Relaxed structures: Mn3GaC

In Mn3GaC, the spins of the Mn atoms were started parallel, alternating in sign from one plane of Mn to the next, or absent. Indices refer to the conventional cell of the ordered crystal (Pm-3m). The atoms, the lattice and the sizes of the moments relaxed in each state.

Mn3GaC (Pm-3m), spins ferromagnetic, relaxed in PBEsol (Quantum ESPRESSO):
{"group": "Pm-3m", "cell": {"a": 3.76}, "sites": [["C", "1b", 0.5, 0.5, 0.5], ["Ga", "1a", 0, 0, 0], ["Mn", "3c", 0, 0.5, 0.5]]}

Mn3GaC (started in Pm-3m), spins alternating (111) planes, relaxed in PBEsol (Quantum ESPRESSO):
{"group": "R-3m", "cell": {"a": 5.259, "c": 6.721}, "sites": [["C", "3b", 0, 0, 0.5], ["Ga", "3a", 0, 0, 0], ["Mn", "9e", 0, 0.5, 0]]}

Mn3GaC (Pm-3m), no spin, relaxed in PBEsol (Quantum ESPRESSO):
{"group": "Pm-3m", "cell": {"a": 3.736}, "sites": [["C", "1b", 0.5, 0.5, 0.5], ["Ga", "1a", 0, 0, 0], ["Mn", "3c", 0, 0.5, 0.5]]}
